Crystal record: CsNaBr2 (P4/nmm)

This crystal was modelled from CsAgBr2 (P4/nmm) by replacing Ag by Na.

How was it computed?
PBEsol: plane-wave DFT (GPAW), gave the structure
HSE06: hybrid DFT (VASP), relaxed for itself
PET-OMAD-S: machine-learned potential, relaxed for itself
r2SCAN: meta-GGA DFT (VASP), relaxed for itself

Computing times, on virtual CPUs of a shared Intel Xeon server
Method | k-points | One run
PBEsol (GPAW) | 5×5×3 | 1.7 min on 2 CPUs
r2SCAN (VASP) | 5×5×3 | not given
HSE12s (VASP) | 3×3×2 | not given
HSE06 (VASP) | 3×3×2 | not given
PET-OMAD-S | n/a | under 1 s on 1 CPU
One run is the wall time to compute the 8-atom cell from scratch, at fixed geometry with those k-points, plus any analysis of its bands, orbitals and charges, which differs between methods. Semilocal runs correct the energies, forces and stresses of HSE12s (VASP) and HSE06 (VASP) for a coarse k-mesh, and a single run's time leaves them out.

A machine-learned potential finds that this structure, once disturbed, distorts and gains at least 17 meV per atom. The formation energy's elemental references include the Br2 molecule. The HSE06 k-mesh is coarse, which can put its gap about 0.05 eV off.

Where are the atoms?
The crystal is tetragonal, P4/nmm (No. 129, origin choice 1), with a = 5.371 Å, c = 10.410 Å. Its sites are Br 2a (0, 0, 0), 2c (0, 1/2, 0.3546); Na 2c (0, 1/2, 0.0895); Cs 2c (1/2, 0, 0.3089).

What does the calculation predict?
Property | PBEsol | HSE06 | PET-OMAD-S | r2SCAN
Band gap (eV) | 3.92 | 5.06 | n/a | 4.75
Formation energy (eV/atom) | −1.762 | −1.827 | −1.735 | −1.981
Volume per atom (Å³) | 37.53 | 39.54 | 37.52 | 38.38
Harmonic-mean electron mass (m_e) | 0.352 | 0.370 | n/a | 0.371
Harmonic-mean hole mass (m_e) | 1.24 | n/a | n/a | n/a
Highest TO phonon at Γ (cm⁻¹) | 203 | n/a | 201 | n/a

In PBEsol the gap is indirect; the valence edge is mainly Br p; the conduction edge is mainly Br s, Na s and Cs s.

What is known of its stability?
At 0 K, PBEsol finds it unstable against strain.